Relaxed structures: YCoIn2

In YCoIn2, every In atom was replaced by Al, Ga or Sn. Each began in the structure of YCoIn2, and the atoms and the lattice relaxed within its symmetry.

YCoIn2 (Cmcm), relaxed in SG4 (VASP):
{"group": "Cmcm", "cell": {"a": 4.222, "b": 10.096, "c": 7.499}, "sites": [["Co", "4c", 0, 0.2161, 0.25], ["In", "8f", 0, 0.3534, 0.5513], ["Y", "4c", 0, 0.0659, 0.75]]}

YCoIn2 (Cmcm), relaxed in HSE06 (our DFT code):
{"group": "Cmcm", "cell": {"a": 4.203, "b": 10.104, "c": 7.679}, "sites": [["Co", "4c", 0, 0.2173, 0.25], ["In", "8f", 0, 0.3512, 0.5507], ["Y", "4c", 0, 0.0639, 0.75]]}

YCoAl2 (Cmcm), relaxed in SG4 (VASP):
{"group": "Cmcm", "cell": {"a": 4.006, "b": 9.84, "c": 6.981}, "sites": [["Al", "8f", 0, 0.3402, 0.556], ["Co", "4c", 0, 0.2161, 0.25], ["Y", "4c", 0, 0.0602, 0.75]]}

YCoAl2 (Cmcm), relaxed in HSE06 (our DFT code):
{"group": "Cmcm", "cell": {"a": 3.979, "b": 10.12, "c": 6.963}, "sites": [["Al", "8f", 0, 0.3346, 0.556], ["Co", "4c", 0, 0.2151, 0.25], ["Y", "4c", 0, 0.056, 0.75]]}

YCoGa2 (Cmcm), relaxed in PBEsol (our DFT code):
{"group": "Cmcm", "cell": {"a": 3.998, "b": 9.966, "c": 6.701}, "sites": [["Co", "4c", 0, 0.2125, 0.25], ["Ga", "8f", 0, 0.3485, 0.5549], ["Y", "4c", 0, 0.0663, 0.75]]}

YCoGa2 (Cmcm), relaxed in SG4 (VASP):
{"group": "Cmcm", "cell": {"a": 4.007, "b": 9.939, "c": 6.709}, "sites": [["Co", "4c", 0, 0.2123, 0.25], ["Ga", "8f", 0, 0.349, 0.555], ["Y", "4c", 0, 0.0666, 0.75]]}

YCoGa2 (Cmcm), relaxed in HSE06 (our DFT code):
{"group": "Cmcm", "cell": {"a": 4.004, "b": 10.049, "c": 6.812}, "sites": [["Co", "4c", 0, 0.212, 0.25], ["Ga", "8f", 0, 0.3432, 0.5546], ["Y", "4c", 0, 0.062, 0.75]]}

YCoSn2 (Cmcm), relaxed in PBEsol (our DFT code):
{"group": "Cmcm", "cell": {"a": 4.216, "b": 10.662, "c": 7.122}, "sites": [["Co", "4c", 0, 0.2039, 0.25], ["Sn", "8f", 0, 0.355, 0.5448], ["Y", "4c", 0, 0.0661, 0.75]]}

YCoSn2 (Cmcm), relaxed in SG4 (VASP):
{"group": "Cmcm", "cell": {"a": 4.216, "b": 10.637, "c": 7.134}, "sites": [["Co", "4c", 0, 0.2049, 0.25], ["Sn", "8f", 0, 0.3552, 0.5453], ["Y", "4c", 0, 0.0662, 0.75]]}

YCoSn2 (Cmcm), relaxed in HSE06 (our DFT code):
{"group": "Cmcm", "cell": {"a": 4.217, "b": 10.652, "c": 7.182}, "sites": [["Co", "4c", 0, 0.2073, 0.25], ["Sn", "8f", 0, 0.3557, 0.5456], ["Y", "4c", 0, 0.065, 0.75]]}

YCoAl2 (Cmcm), held on the lattice of YCoIn2, relaxed in r2SCAN (our DFT code):
{"group": "Cmcm", "cell": {"a": 4.26, "b": 10.259, "c": 7.5}, "sites": [["Al", "8f", 0, 0.3273, 0.559], ["Co", "4c", 0, 0.2202, 0.25], ["Y", "4c", 0, 0.0527, 0.75]]}

YCoAl2 (Cmcm), held on the lattice of YCoIn2, relaxed in PBEsol (our DFT code):
{"group": "Cmcm", "cell": {"a": 4.218, "b": 10.077, "c": 7.496}, "sites": [["Al", "8f", 0, 0.332, 0.5577], ["Co", "4c", 0, 0.2213, 0.25], ["Y", "4c", 0, 0.0549, 0.75]]}

YCoAl2 (Cmcm), held on the lattice of YCoIn2, relaxed in SG4 (VASP):
{"group": "Cmcm", "cell": {"a": 4.222, "b": 10.095, "c": 7.5}, "sites": [["Al", "8f", 0, 0.3324, 0.5577], ["Co", "4c", 0, 0.2214, 0.25], ["Y", "4c", 0, 0.0553, 0.75]]}

YCoAl2 (Cmcm), held on the lattice of YCoIn2, relaxed in HSE06 (our DFT code):
{"group": "Cmcm", "cell": {"a": 4.205, "b": 10.104, "c": 7.676}, "sites": [["Al", "8f", 0, 0.3262, 0.5581], ["Co", "4c", 0, 0.2213, 0.25], ["Y", "4c", 0, 0.0495, 0.75]]}
